Relaxed structures: InGaAlN3

One point defect at a time was put into InGaAlN3: N vacancy (next to 1 Ga and 3 In); In-on-Al antisite. The perfect cell has 48 atoms. Its lattice was held, and the atoms relaxed.

InGaAlN3 (P63mc), relaxed in r2SCAN+D3(BJ):
{"group": "P6_3mc", "cell": {"a": 3.256, "c": 16.056}, "sites": [["Al", "2b", "1/3", "2/3", 0.0053], ["Ga", "2b", "1/3", "2/3", 0.661], ["In", "2b", "1/3", "2/3", 0.3352], ["N", "2b", "1/3", "2/3", 0.1222], ["N", "2b", "1/3", "2/3", 0.471], ["N", "2b", "1/3", "2/3", 0.7804]]}

A neutral N vacancy (next to 1 Ga and 3 In) in InGaAlN3 (P63mc), 48-atom cell, spin-polarized, relaxed in r2SCAN:
{"group": "P3m1", "cell": {"a": 6.533, "c": 16.1}, "sites": [["Al", "1a", 0, 0, 0.5055], ["Al", "1b", "1/3", "2/3", 0.0055], ["Al", "3d", 0.3368, 0.1684, 0.0043], ["Al", "3d", 0.5006, 0.0012, 0.5048], ["Ga", "1a", 0, 0, 0.1469], ["Ga", "1b", "1/3", "2/3", 0.66], ["Ga", "3d", 0.0025, 0.5012, 0.1638], ["Ga", "3d", 0.3333, 0.1666, 0.6604], ["In", "1a", 0, 0, 0.8349], ["In", "1b", "1/3", "2/3", 0.3369], ["In", "3d", 0.0004, 0.5002, 0.8342], ["In", "3d", 0.306, 0.153, 0.3337], ["N", "1a", 0, 0, 0.6229], ["N", "1a", 0, 0, 0.9736], ["N", "1b", "1/3", "2/3", 0.1227], ["N", "1b", "1/3", "2/3", 0.472], ["N", "1b", "1/3", "2/3", 0.7802], ["N", "3d", 0.3329, 0.1664, 0.7807], ["N", "3d", 0.3337, 0.1669, 0.4716], ["N", "3d", 0.3358, 0.1679, 0.1227], ["N", "3d", 0.5, 0, 0.9713], ["N", "3d", 0.5001, 0.0001, 0.6225], ["N", "3d", 0.5023, 0.0047, 0.2825]]}

A neutral N vacancy (next to 1 Ga and 3 In) in InGaAlN3 (P63mc), 48-atom cell, spin-polarized, relaxed in PBEsol:
{"group": "P3m1", "cell": {"a": 6.531, "c": 16.086}, "sites": [["Al", "1a", 0, 0, 0.505], ["Al", "1b", "1/3", "2/3", 0.0052], ["Al", "3d", 0.3364, 0.1682, 0.0041], ["Al", "3d", 0.5005, 0.0011, 0.5044], ["Ga", "1a", 0, 0, 0.1485], ["Ga", "1b", "1/3", "2/3", 0.6601], ["Ga", "3d", 0.0025, 0.5013, 0.1638], ["Ga", "3d", 0.3333, 0.1666, 0.6605], ["In", "1a", 0, 0, 0.8352], ["In", "1b", "1/3", "2/3", 0.3368], ["In", "3d", 0.0003, 0.5002, 0.8345], ["In", "3d", 0.306, 0.153, 0.3337], ["N", "1a", 0, 0, 0.6229], ["N", "1a", 0, 0, 0.9732], ["N", "1b", "1/3", "2/3", 0.1228], ["N", "1b", "1/3", "2/3", 0.4717], ["N", "1b", "1/3", "2/3", 0.7804], ["N", "3d", 0.0001, 0.5, 0.9712], ["N", "3d", 0.333, 0.1665, 0.7809], ["N", "3d", 0.3336, 0.1668, 0.4711], ["N", "3d", 0.3359, 0.1679, 0.1231], ["N", "3d", 0.5001, 0.0001, 0.6225], ["N", "3d", 0.5024, 0.0047, 0.2828]]}

A neutral N vacancy (next to 1 Ga and 3 In) in InGaAlN3 (P63mc), 48-atom cell, spin-polarized, relaxed in r2SCAN+D3(BJ):
{"group": "P3m1", "cell": {"a": 6.512, "c": 16.056}, "sites": [["Al", "1a", 0, 0, 0.5054], ["Al", "1b", "1/3", "2/3", 0.0055], ["Al", "3d", 0.3365, 0.1683, 0.0044], ["Al", "3d", 0.5006, 0.0013, 0.5047], ["Ga", "1a", 0, 0, 0.1479], ["Ga", "1b", "1/3", "2/3", 0.6599], ["Ga", "3d", 0.0025, 0.5012, 0.1638], ["Ga", "3d", 0.3333, 0.1666, 0.6603], ["In", "1a", 0, 0, 0.8351], ["In", "1b", "1/3", "2/3", 0.337], ["In", "3d", 0.0003, 0.5002, 0.8344], ["In", "3d", 0.3054, 0.1527, 0.3336], ["N", "1a", 0, 0, 0.6228], ["N", "1a", 0, 0, 0.9735], ["N", "1b", "1/3", "2/3", 0.1227], ["N", "1b", "1/3", "2/3", 0.472], ["N", "1b", "1/3", "2/3", 0.7801], ["N", "3d", 0.3329, 0.1665, 0.7806], ["N", "3d", 0.3337, 0.1668, 0.4714], ["N", "3d", 0.3357, 0.1678, 0.1229], ["N", "3d", 0.5, 0, 0.9714], ["N", "3d", 0.5001, 0.0002, 0.6224], ["N", "3d", 0.5024, 0.0048, 0.2825]]}

A neutral In-on-Al antisite in InGaAlN3 (P63mc), 48-atom cell, relaxed in r2SCAN:
{"group": "P3m1", "cell": {"a": 6.533, "c": 16.1}, "sites": [["Al", "1b", "1/3", "2/3", 0.0054], ["Al", "3d", 0.3325, 0.1663, 0.0054], ["Al", "3d", 0.5016, 0.0032, 0.5046], ["Ga", "1a", 0, 0, 0.1609], ["Ga", "1b", "1/3", "2/3", 0.661], ["Ga", "3d", 0.0011, 0.5006, 0.1597], ["Ga", "3d", 0.3372, 0.1686, 0.6643], ["In", "1a", 0, 0, 0.504], ["In", "1a", 0, 0, 0.8346], ["In", "1b", "1/3", "2/3", 0.3351], ["In", "3d", 0.0018, 0.5009, 0.8369], ["In", "3d", 0.3371, 0.1686, 0.332], ["N", "1a", 0, 0, 0.2807], ["N", "1a", 0, 0, 0.635], ["N", "1a", 0, 0, 0.9707], ["N", "1b", "1/3", "2/3", 0.1214], ["N", "1b", "1/3", "2/3", 0.4712], ["N", "1b", "1/3", "2/3", 0.7805], ["N", "3d", 0.0003, 0.5001, 0.9719], ["N", "3d", 0.0031, 0.5016, 0.2784], ["N", "3d", 0.3327, 0.1664, 0.122], ["N", "3d", 0.3366, 0.1683, 0.7831], ["N", "3d", 0.3609, 0.1804, 0.466], ["N", "3d", 0.5003, 0.0007, 0.6223]]}

A neutral In-on-Al antisite in InGaAlN3 (P63mc), 48-atom cell, relaxed in PBEsol:
{"group": "P3m1", "cell": {"a": 6.531, "c": 16.086}, "sites": [["Al", "1c", "2/3", "1/3", 0.0051], ["Al", "3d", 0.1671, 0.3341, 0.005], ["Al", "3d", 0.3307, 0.1653, 0.5044], ["Ga", "1b", "1/3", "2/3", 0.1609], ["Ga", "1c", "2/3", "1/3", 0.6611], ["Ga", "3d", 0.1647, 0.3294, 0.6643], ["Ga", "3d", 0.3344, 0.1672, 0.1597], ["In", "1b", "1/3", "2/3", 0.5039], ["In", "1b", "1/3", "2/3", 0.8348], ["In", "1c", "2/3", "1/3", 0.3353], ["In", "3d", 0.1648, 0.3296, 0.3321], ["In", "3d", 0.335, 0.1675, 0.837], ["N", "1b", "1/3", "2/3", 0.2808], ["N", "1b", "1/3", "2/3", 0.6349], ["N", "1b", "1/3", "2/3", 0.9705], ["N", "1c", "2/3", "1/3", 0.1216], ["N", "1c", "2/3", "1/3", 0.4711], ["N", "1c", "2/3", "1/3", 0.7808], ["N", "3d", 0.1531, 0.3062, 0.4658], ["N", "3d", 0.1651, 0.3302, 0.7832], ["N", "3d", 0.167, 0.3339, 0.1221], ["N", "3d", 0.3328, 0.1664, 0.6225], ["N", "3d", 0.3336, 0.1668, 0.9717], ["N", "3d", 0.3365, 0.1682, 0.2786]]}

A neutral In-on-Al antisite in InGaAlN3 (P63mc), 48-atom cell, relaxed in r2SCAN+D3(BJ):
{"group": "P3m1", "cell": {"a": 6.512, "c": 16.056}, "sites": [["Al", "1b", "1/3", "2/3", 0.0054], ["Al", "3d", 0.3325, 0.1662, 0.0053], ["Al", "3d", 0.5015, 0.0031, 0.5046], ["Ga", "1a", 0, 0, 0.1609], ["Ga", "1b", "1/3", "2/3", 0.6609], ["Ga", "3d", 0.0011, 0.5006, 0.1596], ["Ga", "3d", 0.3373, 0.1687, 0.6643], ["In", "1a", 0, 0, 0.5041], ["In", "1a", 0, 0, 0.8347], ["In", "1b", "1/3", "2/3", 0.3353], ["In", "3d", 0.0018, 0.5009, 0.8371], ["In", "3d", 0.3371, 0.1685, 0.3321], ["N", "1a", 0, 0, 0.2806], ["N", "1a", 0, 0, 0.635], ["N", "1a", 0, 0, 0.9707], ["N", "1b", "1/3", "2/3", 0.1214], ["N", "1b", "1/3", "2/3", 0.4713], ["N", "1b", "1/3", "2/3", 0.7805], ["N", "3d", 0.0003, 0.5001, 0.9719], ["N", "3d", 0.0032, 0.5016, 0.2783], ["N", "3d", 0.3327, 0.1664, 0.122], ["N", "3d", 0.3366, 0.1683, 0.783], ["N", "3d", 0.361, 0.1805, 0.466], ["N", "3d", 0.5003, 0.0006, 0.6223]]}
